Monoclinic Pb6CdSnSe8 from first principles

Pb6CdSnSe8 was modelled from Pb6CdSnS8 (P2/m; itself made from PbS by substitution) by replacing S by Se.

The geometry is from r2SCAN (VASP, 450 eV cutoff) under symmetry constraints. Single-point runs followed with the hybrid HSE06 (VASP). Values from PBEsol (VASP) follow a separate relaxation.

Computing times, on virtual CPUs of a shared AMD EPYC server
Method | k-points | One run
r2SCAN (VASP) | 4×6×2 | not given
r2SCAN (GPAW) | 4×6×2 | 6.8 min on 8 CPUs
PBEsol (VASP) | 4×6×2 | not given
HSE06 (VASP) | 2×3×1 | not given
HSEsol (VASP) | 2×3×1 | not given
One run is the wall time to compute the 16-atom cell from scratch, at fixed geometry with those k-points, plus any analysis of its bands, orbitals and charges, which differs between methods.

Spin-orbit coupling is left out of the properties listed below, though the crystal holds Pb.

Band gap (eV): r2SCAN gives 0.36, HSE06 gives 0.50, PBEsol gives 0.00
Formation energy (eV/atom): r2SCAN gives −0.634, PBEsol gives −0.512
Volume per atom (Å³): r2SCAN gives 28.38, PBEsol gives 27.33

In r2SCAN the gap is direct; the valence edge is mainly Se p and Pb s; the conduction edge is mainly Pb p and Se s.

At 0 K, the machine-learned potential SevenNet-0 finds no imaginary vibration in a supercell of 32 atoms.

The crystal is monoclinic (P2/m). Its primitive cell in POSCAR format:
Pb6CdSnSe8
1.0
7.4858 0 0.0036
0 4.3126 0
-2.5184 0 14.0662
Se Cd Sn Pb
8 1 1 6
Direct
0.6141 0 0.886
0.3813 0.5 0.6229
0.1317 0 0.3735
0.8578 0.5 0.1198
0.1422 0.5 0.8802
0.8683 0 0.6265
0.6187 0.5 0.3771
0.3859 0 0.114
0.5 0.5 0
0.5 0 0.5
0 0 0
0.7477 0.5 0.7542
0.2523 0.5 0.2458
0.2538 0 0.7526
0 0.5 0.5
0.7462 0 0.2474

Cd has 6 Se at 2.91 to 2.92 Å; Sn has 6 Se at 3.01 to 3.02 Å; Pb has 6 Se at 3.02 to 3.18 Å.